Relaxed structures: MgSnP

Films of MgSnP were cut with (0001) or (10-11) faces. Each has the bulk's composition, and bare surfaces. Indices refer to the conventional cell of the ordered crystal (R-3m). The in-plane lattice was held at the bulk's, and all atoms relaxed.

MgSnP (R-3m), relaxed in PBEsol:
{"group": "R-3m", "cell": {"a": 4.452, "c": 27.428}, "sites": [["Mg", "6c", 0, 0, 0.1245], ["P", "6c", 0, 0, 0.2227], ["Sn", "6c", 0, 0, 0.3142]]}

MgSnP (R-3m), relaxed in r2SCAN+SOC:
{"group": "R-3m", "cell": {"a": 4.464, "c": 27.498}, "sites": [["Mg", "6c", 0, 0, 0.1252], ["P", "6c", 0, 0, 0.223], ["Sn", "6c", 0, 0, 0.3144]]}

The (0001) surface of MgSnP (R-3m), 9.1 Å film, relaxed in r2SCAN:
6
Lattice="4.4648 0 0 -2.2324 3.8666 0 0 0 19.8273" pbc="T T F"
P 0 0 6.83
Mg 2.232 1.289 6.764
Sn 0 0 9.366
Sn 0 2.578 10.462
P 0 2.578 12.997
Mg 2.232 1.289 13.063

The (0001) surface of MgSnP (R-3m), 9.1 Å film, relaxed in PBEsol:
6
Lattice="4.4519 0 0 -2.226 3.8555 0 0 0 19.8273" pbc="T T F"
P 0 0 6.834
Mg 2.226 1.285 6.802
Sn 0 0 9.364
Sn 0 2.57 10.463
Mg 2.226 1.285 13.025
P 0 2.57 12.994

The (0001) surface of MgSnP (R-3m), 9.1 Å film, relaxed in r2SCAN+SOC:
6
Lattice="4.4634 0 0 -2.2317 3.8654 0 0 0 19.8273" pbc="T T F"
P 0 0 6.831
Mg 2.232 1.288 6.764
Sn 0 0 9.366
Sn 0 2.577 10.461
P 0 2.577 12.996
Mg 2.232 1.288 13.063

The (10-11) surface of MgSnP (R-3m), 7.6 Å film, relaxed in r2SCAN:
12
Lattice="9.5206 -0.0011 0 -1.0464 4.3404 0 0 0 19.2168" pbc="T T F"
Sn 8.166 4.265 6.21
P 5.988 3.74 7.233
Mg 3.615 3.168 7.522
P 3.492 0.842 8.326
Mg 6.472 1.56 8.426
Sn 1.052 0.254 8.766
Sn -0.006 2.295 10.451
Mg 4.094 0.987 10.791
P 7.075 1.706 10.891
Mg 5.905 3.72 11.695
P 3.532 3.148 11.984
Sn 1.354 2.623 13.007

The (10-11) surface of MgSnP (R-3m), 7.6 Å film, relaxed in PBEsol:
12
Lattice="9.4972 -0.0001 0 -1.0434 4.3279 0 0 0 19.2168" pbc="T T F"
Sn 8.147 4.254 6.218
P 5.968 3.728 7.242
Mg 3.6 3.158 7.553
P 3.461 0.834 8.323
Mg 6.506 1.568 8.432
Sn 1.034 0.249 8.768
Sn 0.01 2.292 10.449
Mg 4.035 0.973 10.784
P 7.079 1.707 10.893
Mg 5.897 3.711 11.664
P 3.53 3.141 11.975
Sn 1.35 2.615 12.999

The (10-11) surface of MgSnP (R-3m), 7.6 Å film, relaxed in r2SCAN+SOC:
12
Lattice="9.5217 -0.0001 0 -1.0461 4.3391 0 0 0 19.2168" pbc="T T F"
Sn 8.167 4.265 6.21
P 5.99 3.74 7.235
Mg 3.617 3.168 7.518
P 3.491 0.842 8.324
Mg 6.474 1.561 8.428
Sn 1.053 0.254 8.765
Sn -0.007 2.294 10.451
Mg 4.093 0.987 10.789
P 7.076 1.706 10.893
Mg 5.905 3.719 11.699
P 3.532 3.147 11.982
Sn 1.355 2.622 13.007
